Relaxed structures: InGa2AlSe4

Biaxial strain was applied to InGa2AlSe4 in the (0001) plane. Positive strain is tensile. The atoms and the rest of the lattice relaxed, so that the only stress is the imposed one.

InGa2AlSe4 (P3m1), -2% biaxial strain in the (0001) plane, relaxed in PBE+D3(BJ) (VASP):
{"group": "P3m1", "cell": {"a": 3.744, "c": 32.84}, "sites": [["Al", "1a", 0, 0, 0.463], ["Al", "1b", "1/3", "2/3", 0.2934], ["Ga", "1a", 0, 0, 0.0371], ["Ga", "1a", 0, 0, 0.5386], ["Ga", "1a", 0, 0, 0.9628], ["Ga", "1c", "2/3", "1/3", 0.7937], ["In", "1b", "1/3", "2/3", 0.2126], ["In", "1c", "2/3", "1/3", 0.7141], ["Se", "1a", 0, 0, 0.1684], ["Se", "1a", 0, 0, 0.3289], ["Se", "1a", 0, 0, 0.67], ["Se", "1a", 0, 0, 0.8301], ["Se", "1b", "1/3", "2/3", 0.4275], ["Se", "1b", "1/3", "2/3", 0.5751], ["Se", "1c", "2/3", "1/3", 0.0734], ["Se", "1c", "2/3", "1/3", 0.9264]]}

InGa2AlSe4 (P3m1), -1% biaxial strain in the (0001) plane, relaxed in PBE+D3(BJ) (VASP):
{"group": "P3m1", "cell": {"a": 3.782, "c": 32.658}, "sites": [["Al", "1a", 0, 0, 0.4627], ["Al", "1b", "1/3", "2/3", 0.2936], ["Ga", "1a", 0, 0, 0.0375], ["Ga", "1a", 0, 0, 0.5388], ["Ga", "1a", 0, 0, 0.9626], ["Ga", "1c", "2/3", "1/3", 0.7938], ["In", "1b", "1/3", "2/3", 0.2123], ["In", "1c", "2/3", "1/3", 0.7137], ["Se", "1a", 0, 0, 0.1685], ["Se", "1a", 0, 0, 0.3287], ["Se", "1a", 0, 0, 0.67], ["Se", "1a", 0, 0, 0.83], ["Se", "1b", "1/3", "2/3", 0.4277], ["Se", "1b", "1/3", "2/3", 0.575], ["Se", "1c", "2/3", "1/3", 0.0734], ["Se", "1c", "2/3", "1/3", 0.9266]]}

InGa2AlSe4 (P3m1), +1% biaxial strain in the (0001) plane, relaxed in PBE+D3(BJ) (VASP):
{"group": "P3m1", "cell": {"a": 3.858, "c": 32.276}, "sites": [["Al", "1a", 0, 0, 0.4624], ["Al", "1b", "1/3", "2/3", 0.2941], ["Ga", "1a", 0, 0, 0.0381], ["Ga", "1a", 0, 0, 0.5394], ["Ga", "1a", 0, 0, 0.9623], ["Ga", "1c", "2/3", "1/3", 0.794], ["In", "1b", "1/3", "2/3", 0.2117], ["In", "1c", "2/3", "1/3", 0.7128], ["Se", "1a", 0, 0, 0.1687], ["Se", "1a", 0, 0, 0.3285], ["Se", "1a", 0, 0, 0.67], ["Se", "1a", 0, 0, 0.8296], ["Se", "1b", "1/3", "2/3", 0.4281], ["Se", "1b", "1/3", "2/3", 0.575], ["Se", "1c", "2/3", "1/3", 0.0734], ["Se", "1c", "2/3", "1/3", 0.9269]]}

InGa2AlSe4 (P3m1), +2% biaxial strain in the (0001) plane, relaxed in PBE+D3(BJ) (VASP):
{"group": "P3m1", "cell": {"a": 3.896, "c": 32.072}, "sites": [["Al", "1a", 0, 0, 0.4621], ["Al", "1b", "1/3", "2/3", 0.2944], ["Ga", "1a", 0, 0, 0.0385], ["Ga", "1a", 0, 0, 0.5397], ["Ga", "1a", 0, 0, 0.9621], ["Ga", "1c", "2/3", "1/3", 0.7941], ["In", "1b", "1/3", "2/3", 0.2115], ["In", "1c", "2/3", "1/3", 0.7123], ["Se", "1a", 0, 0, 0.1689], ["Se", "1a", 0, 0, 0.3284], ["Se", "1a", 0, 0, 0.6699], ["Se", "1a", 0, 0, 0.8293], ["Se", "1b", "1/3", "2/3", 0.4283], ["Se", "1b", "1/3", "2/3", 0.5749], ["Se", "1c", "2/3", "1/3", 0.0735], ["Se", "1c", "2/3", "1/3", 0.9271]]}

InGa2AlSe4 (P3m1), +2% biaxial strain in the (0001) plane, other dimensions held, relaxed in PBE+D3(BJ) (VASP):
{"group": "P3m1", "cell": {"a": 3.896, "c": 32.471}, "sites": [["Al", "1a", 0, 0, 0.4628], ["Al", "1b", "1/3", "2/3", 0.2937], ["Ga", "1a", 0, 0, 0.0379], ["Ga", "1a", 0, 0, 0.5395], ["Ga", "1a", 0, 0, 0.9623], ["Ga", "1c", "2/3", "1/3", 0.7938], ["In", "1b", "1/3", "2/3", 0.2116], ["In", "1c", "2/3", "1/3", 0.7129], ["Se", "1a", 0, 0, 0.1694], ["Se", "1a", 0, 0, 0.3275], ["Se", "1a", 0, 0, 0.6709], ["Se", "1a", 0, 0, 0.8288], ["Se", "1b", "1/3", "2/3", 0.4292], ["Se", "1b", "1/3", "2/3", 0.5744], ["Se", "1c", "2/3", "1/3", 0.0726], ["Se", "1c", "2/3", "1/3", 0.9276]]}
